Relaxed structures: GdTaO4

In GdTaO4, one Ta atom in 4 was replaced by Al, Se or Rh. All runs used one cell of 24 atoms, in which the atoms and the lattice relaxed.

Al substituting for Ta in GdTaO4 (C2/c), 1 in 4, spin-polarized, relaxed in PBEsol:
24
Lattice="0.2219 -5.4852 3.8201 0.2219 5.4852 3.8201 -7.0287 0 0.0313" pbc="T T T"
O -2.357 -0.407 0.863
Al -4.337 1.154 0.975
O -6.318 -0.407 1.086
O -4.59 -2.281 2.538
O -1.11 3.186 2.515
O -4.274 0.379 2.616
Ta -5.972 -1.06 2.841
Gd -2.454 -1.449 2.892
Gd -5.999 4.036 2.877
O -0.766 0.332 3.039
O -0.314 -2.299 3.223
O -3.864 3.204 3.231
O -2.728 -3.247 4.401
O -6.23 2.303 4.463
O -5.775 -0.326 4.656
Gd -0.601 -4.054 4.779
Ta -0.601 1.128 4.779
Gd -4.116 1.427 4.795
O -2.457 -0.326 4.933
O -2.001 2.303 5.126
O -5.503 -3.247 5.188
O -0.437 0.332 6.519
Ta -2.259 -1.06 6.748
O -3.957 0.379 6.973

Se substituting for Ta in GdTaO4 (C2/c), 1 in 4, spin-polarized, relaxed in PBEsol:
24
Lattice="0.2387 -5.5153 3.8643 0.2409 5.5289 3.8838 -6.9789 -0.0014 -0.0042" pbc="T T T"
O -2.348 -0.422 0.831
Se -4.324 1.165 1.018
Gd -0.831 1.404 0.991
O -6.276 -0.417 1.124
O -4.57 -2.251 2.545
O -1.057 3.221 2.523
O -4.166 0.45 2.721
Gd -2.463 -1.43 2.887
Ta -5.995 -1.097 2.899
Gd -5.929 4.096 2.948
O -0.77 0.351 3.08
O -0.37 -2.315 3.311
O -3.821 3.257 3.316
O -6.198 2.323 4.499
O -2.796 -3.26 4.621
O -5.739 -0.329 4.675
Ta -0.595 1.115 4.856
Gd -4.08 1.514 4.865
O -2.386 -0.327 4.99
O -5.374 -3.255 5.153
O -1.961 2.322 5.234
O -0.388 0.366 6.623
Ta -2.192 -1.074 6.807
O -3.939 0.373 6.901

Rh substituting for Ta in GdTaO4 (C2/c), 1 in 4, spin-polarized, relaxed in PBEsol:
24
Lattice="0.2557 -5.4838 3.9094 0.2557 5.4838 3.9094 -6.9197 0 -0.0367" pbc="T T T"
O -2.535 -0.354 0.839
Rh -4.261 0.947 0.954
O -5.987 -0.354 1.07
O -4.506 -2.265 2.54
O -1.044 3.198 2.539
O -4.148 0.401 2.821
Gd -2.424 -1.463 2.936
Ta -5.862 -1.048 2.906
Gd -5.842 4.021 2.883
O -0.694 0.343 3.065
O -0.303 -2.286 3.316
O -3.76 3.219 3.279
O -2.682 -3.253 4.533
O -6.12 2.309 4.491
O -5.7 -0.343 4.729
Gd -0.545 -4.047 4.882
Ta -0.545 1.067 4.882
Gd -4.005 1.499 4.864
O -2.311 -0.343 4.998
O -5.328 -3.253 5.195
O -1.89 2.309 5.236
O -0.397 0.343 6.699
Ta -2.149 -1.048 6.821
O -3.862 0.401 6.907
